Relaxed structures: TaV2

In TaV2, one V atom in 16 was replaced by Li, Co or Ru. All runs used one cell of 24 atoms, in which the atoms and the lattice relaxed.

Li substituting for V in TaV2 (Fd-3m), 1 in 16, relaxed in r2SCAN:
{"group": "R-3m", "cell": {"a": 9.984, "c": 12.423}, "sites": [["Li", "3a", 0, 0, 0], ["Ta", "6c", 0, 0, 0.3758], ["Ta", "18h", 0.0044, 0.5022, 0.3744], ["V", "9e", 0, 0.5, 0], ["V", "18g", 0, 0.2527, 0.5], ["V", "18h", 0.0822, 0.1644, 0.1676]]}

Li substituting for V in TaV2 (Fd-3m), 1 in 16, relaxed in PBEsol:
{"group": "R-3m", "cell": {"a": 9.908, "c": 12.353}, "sites": [["Li", "3a", 0, 0, 0], ["Ta", "6c", 0, 0, 0.3757], ["Ta", "18h", 0.0042, 0.5021, 0.3744], ["V", "9e", 0, 0.5, 0], ["V", "18g", 0, 0.2524, 0.5], ["V", "18h", 0.0821, 0.1642, 0.1673]]}

Li substituting for V in TaV2 (Fd-3m), 1 in 16, relaxed in HSE06:
{"group": "R-3m", "cell": {"a": 9.952, "c": 12.385}, "sites": [["Li", "3a", 0, 0, 0], ["Ta", "6c", 0, 0, 0.3763], ["Ta", "18h", 0.0045, 0.5023, 0.3742], ["V", "9e", 0, 0.5, 0], ["V", "18g", 0, 0.2532, 0.5], ["V", "18h", 0.0824, 0.1648, 0.1685]]}

Li substituting for V in TaV2 (Fd-3m), 1 in 16, relaxed in HISS:
{"group": "R-3m", "cell": {"a": 9.93, "c": 12.347}, "sites": [["Li", "3a", 0, 0, 0], ["Ta", "6c", 0, 0, 0.3764], ["Ta", "18h", 0.0046, 0.5023, 0.3742], ["V", "9e", 0, 0.5, 0], ["V", "18g", 0, 0.2538, 0.5], ["V", "18h", 0.0827, 0.1654, 0.1688]]}

Co substituting for V in TaV2 (Fd-3m), 1 in 16, relaxed in r2SCAN:
{"group": "R-3m", "cell": {"a": 9.997, "c": 12.279}, "sites": [["Co", "3a", 0, 0, 0], ["Ta", "6c", 0, 0, 0.3744], ["Ta", "18h", 0, 0.5, 0.375], ["V", "9e", 0, 0.5, 0], ["V", "18g", 0, 0.2515, 0.5], ["V", "18h", 0.0823, 0.1647, 0.1643]]}

Co substituting for V in TaV2 (Fd-3m), 1 in 16, relaxed in PBEsol:
{"group": "R-3m", "cell": {"a": 9.926, "c": 12.215}, "sites": [["Co", "3a", 0, 0, 0], ["Ta", "6c", 0, 0, 0.3745], ["Ta", "18h", 0.0003, 0.5001, 0.6251], ["V", "9e", 0, 0.5, 0], ["V", "18g", 0, 0.2513, 0.5], ["V", "18h", 0.0823, 0.1647, 0.1646]]}

Co substituting for V in TaV2 (Fd-3m), 1 in 16, relaxed in HSE06:
{"group": "R-3m", "cell": {"a": 9.969, "c": 12.22}, "sites": [["Co", "3a", 0, 0, 0], ["Ta", "6c", 0, 0, 0.3742], ["Ta", "18h", 0.0009, 0.5004, 0.3752], ["V", "9e", 0, 0.5, 0], ["V", "18g", 0, 0.2513, 0.5], ["V", "18h", 0.0825, 0.1649, 0.1641]]}

Co substituting for V in TaV2 (Fd-3m), 1 in 16, relaxed in HISS:
{"group": "R-3m", "cell": {"a": 9.941, "c": 12.176}, "sites": [["Co", "3a", 0, 0, 0], ["Ta", "6c", 0, 0, 0.3742], ["Ta", "18h", 0.0011, 0.5006, 0.3753], ["V", "9e", 0, 0.5, 0], ["V", "18g", 0, 0.2513, 0.5], ["V", "18h", 0.0824, 0.1648, 0.1639]]}

Ru substituting for V in TaV2 (Fd-3m), 1 in 16, relaxed in r2SCAN:
{"group": "R-3m", "cell": {"a": 10.054, "c": 12.287}, "sites": [["Ru", "3a", 0, 0, 0], ["Ta", "6c", 0, 0, 0.3744], ["Ta", "18h", 0.0016, 0.5008, 0.3752], ["V", "9e", 0, 0.5, 0], ["V", "18g", 0, 0.2506, 0.5], ["V", "18h", 0.0836, 0.1672, 0.1662]]}

Ru substituting for V in TaV2 (Fd-3m), 1 in 16, relaxed in PBEsol:
{"group": "R-3m", "cell": {"a": 9.98, "c": 12.226}, "sites": [["Ru", "3a", 0, 0, 0], ["Ta", "6c", 0, 0, 0.3746], ["Ta", "18h", 0.0012, 0.5006, 0.3752], ["V", "9e", 0, 0.5, 0], ["V", "18g", 0, 0.2506, 0.5], ["V", "18h", 0.0836, 0.1672, 0.1667]]}

Ru substituting for V in TaV2 (Fd-3m), 1 in 16, relaxed in HSE06:
{"group": "R-3m", "cell": {"a": 10.021, "c": 12.234}, "sites": [["Ru", "3a", 0, 0, 0], ["Ta", "6c", 0, 0, 0.3744], ["Ta", "18h", 0.0019, 0.5009, 0.3753], ["V", "9e", 0, 0.5, 0], ["V", "18g", 0, 0.2506, 0.5], ["V", "18h", 0.0837, 0.1673, 0.166]]}

Ru substituting for V in TaV2 (Fd-3m), 1 in 16, relaxed in HISS:
{"group": "R-3m", "cell": {"a": 9.992, "c": 12.195}, "sites": [["Ru", "3a", 0, 0, 0], ["Ta", "6c", 0, 0, 0.3745], ["Ta", "18h", 0.0019, 0.5009, 0.3754], ["V", "9e", 0, 0.5, 0], ["V", "18g", 0, 0.2505, 0.5], ["V", "18h", 0.0836, 0.1673, 0.166]]}
